Relaxed structures: CsICl6

One point defect at a time was put into CsICl6: I vacancy; Cs vacancy; Li interstitial. The perfect cell has 32 atoms. Its lattice was held, and the atoms relaxed.

CsICl6 (R-3m), relaxed in r2SCAN:
{"group": "R-3m", "cell": {"a": 10.062, "c": 9.009}, "sites": [["Cl", "18h", 0.1019, 0.5509, 0.33], ["Cs", "3a", 0, 0, 0], ["I", "3b", 0, 0, 0.5]]}

CsICl6 (R-3m), relaxed in r2SCAN+rVV10:
{"group": "R-3m", "cell": {"a": 9.834, "c": 8.875}, "sites": [["Cl", "18h", 0.097, 0.5485, 0.3323], ["Cs", "3a", 0, 0, 0], ["I", "3b", 0, 0, 0.5]]}

A neutral I vacancy in CsICl6 (R-3m), 32-atom cell, spin-polarized, relaxed in r2SCAN (doubtful: the cell's symmetry or starting geometry may have kept it from a lower structure):
{"group": "R-3m", "cell": {"a": 10.062, "c": 36.036}, "sites": [["Cl", "18h", 0.0733, 0.5367, 0.6868], ["Cl", "18h", 0.0992, 0.5496, 0.953], ["Cl", "18h", 0.1022, 0.5511, 0.2076], ["Cl", "18h", 0.1039, 0.552, 0.462], ["Cs", "6c", 0, 0, 0.1096], ["Cs", "6c", 0, 0, 0.3729], ["I", "3b", 0, 0, 0.5], ["I", "6c", 0, 0, 0.2456]]}

A neutral I vacancy in CsICl6 (R-3m), 32-atom cell, spin-polarized, relaxed in PBEsol (doubtful: the cell's symmetry or starting geometry may have kept it from a lower structure):
{"group": "R-3m", "cell": {"a": 10.023, "c": 35.335}, "sites": [["Cl", "18h", 0.0695, 0.5347, 0.1853], ["Cl", "18h", 0.0996, 0.5498, 0.4526], ["Cl", "18h", 0.1028, 0.5514, 0.7084], ["Cl", "18h", 0.1039, 0.552, 0.964], ["Cs", "6c", 0, 0, 0.128], ["Cs", "6c", 0, 0, 0.3897], ["I", "3a", 0, 0, 0], ["I", "6c", 0, 0, 0.2555]]}

A neutral I vacancy in CsICl6 (R-3m), 32-atom cell, spin-polarized, relaxed in r2SCAN+rVV10 (doubtful: the cell's symmetry or starting geometry may have kept it from a lower structure):
{"group": "R-3m", "cell": {"a": 9.834, "c": 35.498}, "sites": [["Cl", "18h", 0.0715, 0.5357, 0.6876], ["Cl", "18h", 0.0934, 0.5467, 0.9538], ["Cl", "18h", 0.0972, 0.5486, 0.2082], ["Cl", "18h", 0.0999, 0.5499, 0.4624], ["Cs", "6c", 0, 0, 0.1085], ["Cs", "6c", 0, 0, 0.3732], ["I", "3b", 0, 0, 0.5], ["I", "6c", 0, 0, 0.2459]]}

A neutral Cs vacancy in CsICl6 (R-3m), 32-atom cell, relaxed in r2SCAN:
{"group": "R-3m", "cell": {"a": 10.062, "c": 36.036}, "sites": [["Cl", "18h", 0.102, 0.551, 0.0829], ["Cl", "18h", 0.103, 0.5515, 0.8299], ["Cl", "18h", 0.1042, 0.5521, 0.3315], ["Cl", "18h", 0.1049, 0.5524, 0.5849], ["Cs", "3b", 0, 0, 0.5], ["Cs", "6c", 0, 0, 0.2483], ["I", "6c", 0, 0, 0.1214], ["I", "6c", 0, 0, 0.3747]]}

A neutral Cs vacancy in CsICl6 (R-3m), 32-atom cell, relaxed in PBEsol:
{"group": "R-3m", "cell": {"a": 10.023, "c": 35.335}, "sites": [["Cl", "18h", 0.1032, 0.5516, 0.0825], ["Cl", "18h", 0.1037, 0.5519, 0.8284], ["Cl", "18h", 0.1041, 0.552, 0.3337], ["Cl", "18h", 0.1044, 0.5522, 0.5881], ["Cs", "3b", 0, 0, 0.5], ["Cs", "6c", 0, 0, 0.2466], ["I", "6c", 0, 0, 0.119], ["I", "6c", 0, 0, 0.3734]]}

A neutral Cs vacancy in CsICl6 (R-3m), 32-atom cell, relaxed in r2SCAN+rVV10:
{"group": "R-3m", "cell": {"a": 9.834, "c": 35.498}, "sites": [["Cl", "18h", 0.0971, 0.5485, 0.0836], ["Cl", "18h", 0.0983, 0.5492, 0.8292], ["Cl", "18h", 0.0991, 0.5496, 0.3322], ["Cl", "18h", 0.1005, 0.5503, 0.5873], ["Cs", "3b", 0, 0, 0.5], ["Cs", "6c", 0, 0, 0.2477], ["I", "6c", 0, 0, 0.1199], ["I", "6c", 0, 0, 0.3747]]}

A neutral Li interstitial in CsICl6 (R-3m), 32-atom cell, spin-polarized, relaxed in r2SCAN (doubtful: the cell's symmetry or starting geometry may have kept it from a lower structure):
33
Lattice="-10.0622 0 0 5.0311 8.7141 0 -5.0311 -2.9047 -12.0121" pbc="T T T"
Cl -11.825 -1.018 -12.009
Cl -3.283 3.914 -11.842
I -5.11 2.859 -10.503
Cl -6.812 -1.977 -9.17
Cl -10.149 3.803 -9.17
Cs -10.037 0.015 -8.997
Cl -6.829 1.867 -9.035
Cl -13.259 -1.846 -8.948
Cl -3.211 1.996 -8.828
Li -2.509 4.361 -8.832
Cl -4.908 4.935 -8.828
I 0.114 5.875 -7.51
Cl -1.785 4.779 -6.252
Cl -8.302 1.016 -5.969
Cl -1.724 1.021 -5.981
Cl -5.009 6.71 -5.981
Cl -4.957 -0.882 -5.901
Cs -5.145 2.839 -5.912
Cl -8.273 4.862 -5.901
I -10.055 0.004 -4.495
Cl -5.046 0.86 -2.963
Cl -0.003 2.036 -3.012
Cl -6.809 3.914 -2.963
Cl -3.31 3.899 -2.957
Cs -0.024 5.796 -2.992
Cl -3.269 7.694 -3.012
Cl 3.292 7.71 -3.035
I -5.05 2.894 -1.484
Cs -9.976 0.05 -0.07
Cl -0.083 3.781 -0.064
Cl -1.798 6.752 -0.064
Cl -3.309 1.879 -0.005
Cl -5.058 4.909 -0.005

A neutral Li interstitial in CsICl6 (R-3m), 32-atom cell, spin-polarized, relaxed in PBEsol (doubtful: the cell's symmetry or starting geometry may have kept it from a lower structure):
33
Lattice="-10.0234 0 0 5.0117 8.6805 0 -5.0117 -2.8935 -11.7783" pbc="T T T"
Cl -11.788 -1.019 -11.742
Cl -8.32 -1.032 -11.737
Cl -10.066 1.991 -11.737
Cl -3.255 3.908 -11.592
I -5.085 2.851 -10.28
Cl -6.774 -1.971 -9.028
Cl -10.106 3.8 -9.028
Cl -13.208 -1.839 -8.813
Cs -9.991 0.019 -8.822
Cl -6.8 1.861 -8.814
Li -2.495 4.347 -8.669
Cl -3.211 1.991 -8.619
Cl -4.893 4.904 -8.619
I 0.109 5.85 -7.376
Cl -1.791 4.753 -6.148
Cl -8.26 1.018 -5.881
Cl -1.704 1.029 -5.918
Cl -4.973 6.69 -5.918
Cl -4.955 -0.89 -5.763
Cs -5.147 2.816 -5.789
Cl -8.26 4.834 -5.763
I -10.009 0.008 -4.417
Cl 3.286 7.684 -2.968
Cl -5.029 0.852 -2.937
Cl -0.007 2.031 -2.922
Cl -6.789 3.899 -2.937
Cl -3.307 3.877 -2.913
Cs -0.028 5.771 -2.927
Cl -3.256 7.659 -2.922
I -5.04 2.877 -1.448
Cs -9.912 0.064 -0.08
Cl -0.066 3.776 -0.079
Cl -1.775 6.735 -0.079

A neutral Li interstitial in CsICl6 (R-3m), 32-atom cell, spin-polarized, relaxed in r2SCAN+rVV10 (doubtful: the cell's symmetry or starting geometry may have kept it from a lower structure):
33
Lattice="-9.8336 0 0 4.9168 8.5161 0 -4.9168 -2.8387 -11.8327" pbc="T T T"
Cl -11.6 -1.02 -11.823
Cl -8.126 -1.035 -11.808
Cl -9.876 1.996 -11.808
Cl -3.195 3.833 -11.719
I -5.013 2.783 -10.367
Cl -6.664 -1.888 -9.024
Cl -9.884 3.689 -9.024
Cs -9.805 0.016 -8.862
Cl -6.712 1.802 -8.876
Cl -12.911 -1.777 -8.842
Cl -3.126 1.909 -8.707
Li -2.45 4.263 -8.665
Cl -4.826 4.855 -8.707
I 0.142 5.759 -7.381
Cl -1.759 4.662 -6.119
Cl -8.072 1.017 -5.884
Cl -1.712 1.03 -5.923
Cl -4.881 6.519 -5.923
Cl -4.821 -0.806 -5.781
Cs -4.988 2.798 -5.83
Cl -8.025 4.744 -5.781
I -9.828 0.004 -4.427
Cs -0.029 5.661 -2.951
Cl 3.17 7.507 -2.983
Cl -4.928 0.802 -2.948
Cl -0.013 2.024 -2.935
Cl -6.686 3.847 -2.948
Cl -3.194 3.833 -2.926
Cl -3.171 7.493 -2.935
I -4.939 2.826 -1.463
Cs -9.795 0.022 -0.066
Cl -0.099 3.641 -0.095
Cl -1.813 6.609 -0.095
